Computed properties of IrCoCu2Al8 (P422)

This crystal was built from IrPtCu2Al8 (P422; itself made from Al2Cu by substitution) by replacing Pt by Co.

We optimised the atoms and lattice with plane-wave PBEsol in GPAW, keeping the symmetry. For comparison we relaxed it with the machine-learned potential PET-OMat-S and SCAN (VASP).

Computing times, on virtual CPUs of a shared server
Method | k-points | One run
PBEsol (GPAW) | 5×5×6 | 4.2 min on 2 CPUs
SCAN (VASP) | 5×5×6 | not given
PET-OMat-S | n/a | under 1 s on 1 CPU
One run is the wall time to compute the 12-atom cell from scratch, at fixed geometry with those k-points, plus any analysis of its bands, orbitals and charges, which differs between methods.

The density of states is a broadened average over interpolated bands, and can be 20% or more from the value at the Fermi level itself. The properties listed below are for a state with no moment on Co.

The crystal is tetragonal (P422). Its primitive cell in POSCAR format:
IrCoCu2Al8
1.0
5.9531 0 0
0 5.9531 0
0 0 4.9072
Al Cu Ir Co
8 2 1 1
Direct
0.1708 0.3411 0.7448
0.6589 0.1708 0.7448
0.8292 0.3411 0.2552
0.3411 0.1708 0.2552
0.6589 0.8292 0.2552
0.1708 0.6589 0.2552
0.3411 0.8292 0.7448
0.8292 0.6589 0.7448
0 0 0.5
0.5 0.5 0
0 0 0
0.5 0.5 0.5

At 0 K, PET-OMat-S finds almost no stiffness against one strain.

Property | Method and value
Formation energy (eV/atom) | PBEsol gives −0.356, PET-OMat-S gives −0.340
Volume per atom (Å³) | PBEsol gives 14.49, PET-OMat-S gives 14.89, SCAN gives 14.20
Density of states within 0.4 eV of E_F (states/eV per atom) | PBEsol gives 0.44, SCAN gives 0.41

It has no band gap in PBEsol.